Crystal record: ScZr2P (Cmcm)

The starting structure is a calculated one from the Alexandria database (agm003622847).

How was it computed?
The geometry is from r2SCAN (our DFT code, 500 eV cutoff) under symmetry constraints. Single-point runs followed with the hybrid HSE06 (our DFT code). Values from PBEsol (our DFT code) and the machine-learned potential PET-MAD-S 1.6 follow a separate relaxation.

Computing times, on virtual CPUs of a shared AMD EPYC server
Method | k-points | One run
r2SCAN (our DFT code) | 11×11×5 | 89 s on 1 CPU
r2SCAN (VASP) | 11×11×5 | not given
PBEsol (our DFT code) | 11×11×5 | 59 s on 1 CPU
MS-PBEl (VASP) | 11×11×5 | not given
r2SCAN+SOC (our DFT code) | 11×11×5 | 2 min on 4 CPUs
HSE06 (our DFT code) | 10×10×5 | 2.4 min on 8 CPUs
PET-MAD-S 1.6 | n/a | under 1 s on 1 CPU
One run is the wall time to compute the 8-atom cell from scratch, at fixed geometry with those k-points, plus any analysis of its bands, orbitals and charges, which differs between methods.

The formation energy's elemental references include orthorhombic P. HSE06 tends to make a metal's bands too wide and its moments too large, so a GGA is often nearer to measurement. The density of states is a broadened average over interpolated bands, and can be 20% or more from the value at the Fermi level itself.

Where are the atoms?
data_ScZr2P
_symmetry_space_group_name_H-M 'Cmcm'
_symmetry_Int_Tables_number 63
_cell_length_a 3.57
_cell_length_b 10.601
_cell_length_c 8.495
_cell_angle_alpha 90
_cell_angle_beta 90
_cell_angle_gamma 90
loop_
_atom_site_label
_atom_site_fract_x
_atom_site_fract_y
_atom_site_fract_z
P1 0 0.2336 0.25
Sc1 0 0.0688 0.75
Zr1 0 0.6387 0.0454

What does the calculation predict?
Property | r2SCAN | HSE06 | PBEsol | PET-MAD-S 1.6
Formation energy (eV/atom) | −0.902 | n/a | −0.878 | −0.905
Volume per atom (Å³) | 20.10 | n/a | 19.34 | 20.06
Bulk modulus (GPa) | n/a | n/a | 108 | 87
Density of states at E_F (states/eV per atom) | 0.93 | 0.67 | 0.94 | n/a
Shear modulus (GPa) | n/a | n/a | 48 | 54
Debye temperature from elasticity (K) | n/a | n/a | 365 | 386
Highest phonon at Γ (cm⁻¹) | n/a | n/a | 328 | 314

It has no band gap in r2SCAN, and the states at the Fermi level are mainly Zr d and Sc d. It has none in HSE06 either.

What is known of its stability?
At 0 K, PBEsol finds no imaginary vibration at the zone centre.